Relaxed structures: CsScCl3

In CsScCl3, every Sc atom was replaced by Co, Cu or In. Each began in the structure of CsScCl3, and the atoms and the lattice relaxed within its symmetry.

CsInCl3 (P63/mmc), unstable to distortion according to a learned potential, relaxed in PBE (VASP):
{"group": "P6_3/mmc", "cell": {"a": 7.585, "c": 6.895}, "sites": [["Cl", "6h", 0.1677, 0.3353, 0.25], ["Cs", "2d", "1/3", "2/3", 0.75], ["In", "2a", 0, 0, 0]]}
